Relaxed structures: FeAlO3

Hydrostatic pressure was applied to FeAlO3. The atoms and the lattice relaxed at each pressure.

FeAlO3 (R32), at 2 GPa, spin-polarized, relaxed in PBEsol:
{"group": "R32", "cell": {"a": 4.871, "c": 13.265}, "sites": [["Al", "6c", 0, 0, 0.3958], ["Fe", "6c", 0, 0, 0.1051], ["O", "9d", 0, 0.3219, 0], ["O", "9e", 0, 0.7045, 0.5]]}

FeAlO3 (R32), at 4 GPa, spin-polarized, relaxed in PBEsol:
{"group": "R32", "cell": {"a": 4.857, "c": 13.221}, "sites": [["Al", "6c", 0, 0, 0.3959], ["Fe", "6c", 0, 0, 0.105], ["O", "9d", 0, 0.3219, 0], ["O", "9e", 0, 0.7044, 0.5]]}

FeAlO3 (R32), at 6 GPa, spin-polarized, relaxed in PBEsol:
{"group": "R32", "cell": {"a": 4.843, "c": 13.177}, "sites": [["Al", "6c", 0, 0, 0.396], ["Fe", "6c", 0, 0, 0.1049], ["O", "9d", 0, 0.3218, 0], ["O", "9e", 0, 0.7043, 0.5]]}
